Relaxed structures: NaMnF4

In NaMnF4, every F atom was replaced by H or Cl. Each began in the structure of NaMnF4, and the atoms and the lattice relaxed within its symmetry.

NaMnF4 (Cmmm), spin-polarized, unstable to distortion according to a learned potential, relaxed in PBEsol (VASP):
{"group": "Cmmm", "cell": {"a": 6.784, "b": 7.125, "c": 3.188}, "sites": [["F", "4g", 0.234, 0.5, 0], ["F", "4j", 0, 0.1768, 0.5], ["Mn", "2a", 0, 0, 0], ["Na", "2c", 0, 0.5, 0.5]]}
